Relaxed structures: YAuGe

Superlattices of YAuGe and YAuSn were built with (0001) interfaces. Each has n planes of Ge and then n of Sn, and n was varied. Each stands free: its atoms and lattice relaxed, so the two kinds of layer share one in-plane lattice. The two pure crystals are given unstrained, in the same structure.

YAuGe (P63mc), relaxed in r2SCAN (VASP):
{"group": "P6_3mc", "cell": {"a": 4.42, "c": 7.415}, "sites": [["Au", "2b", "1/3", "2/3", 0.2503], ["Ge", "2b", "1/3", "2/3", 0.8251], ["Y", "2a", 0, 0, 0.0337]]}

Y2Au2SnGe (P3m1), 1 + 1 superlattice, relaxed in PBE (VASP):
{"group": "P3m1", "cell": {"a": 4.602, "c": 7.385}, "sites": [["Au", "1a", 0, 0, 0.7425], ["Au", "1c", "2/3", "1/3", 0.2242], ["Ge", "1c", "2/3", "1/3", 0.8318], ["Sn", "1a", 0, 0, 0.3277], ["Y", "1b", "1/3", "2/3", 0.0383], ["Y", "1b", "1/3", "2/3", 0.5537]]}

Y2Au2SnGe (P3m1), 2 + 2 superlattice, relaxed in r2SCAN (VASP):
{"group": "P3m1", "cell": {"a": 4.561, "c": 14.8}, "sites": [["Au", "1a", 0, 0, 0.3646], ["Au", "1a", 0, 0, 0.8691], ["Au", "1c", "2/3", "1/3", 0.1082], ["Au", "1c", "2/3", "1/3", 0.6253], ["Ge", "1a", 0, 0, 0.6702], ["Ge", "1c", "2/3", "1/3", 0.913], ["Sn", "1a", 0, 0, 0.1598], ["Sn", "1c", "2/3", "1/3", 0.4172], ["Y", "1b", "1/3", "2/3", 0.0145], ["Y", "1b", "1/3", "2/3", 0.2731], ["Y", "1b", "1/3", "2/3", 0.5309], ["Y", "1b", "1/3", "2/3", 0.7723]]}

Y2Au2SnGe (P3m1), 2 + 2 superlattice, relaxed in PBE (VASP):
{"group": "P3m1", "cell": {"a": 4.602, "c": 14.764}, "sites": [["Au", "1a", 0, 0, 0.3647], ["Au", "1a", 0, 0, 0.8692], ["Au", "1c", "2/3", "1/3", 0.1083], ["Au", "1c", "2/3", "1/3", 0.6253], ["Ge", "1a", 0, 0, 0.6699], ["Ge", "1c", "2/3", "1/3", 0.9123], ["Sn", "1a", 0, 0, 0.1596], ["Sn", "1c", "2/3", "1/3", 0.4171], ["Y", "1b", "1/3", "2/3", 0.015], ["Y", "1b", "1/3", "2/3", 0.2733], ["Y", "1b", "1/3", "2/3", 0.5309], ["Y", "1b", "1/3", "2/3", 0.7725]]}

YAuSn (P63mc), relaxed in r2SCAN (VASP):
{"group": "P6_3mc", "cell": {"a": 4.67, "c": 7.481}, "sites": [["Au", "2b", "1/3", "2/3", 0.2254], ["Sn", "2b", "1/3", "2/3", 0.8294], ["Y", "2a", 0, 0, 0.0543]]}
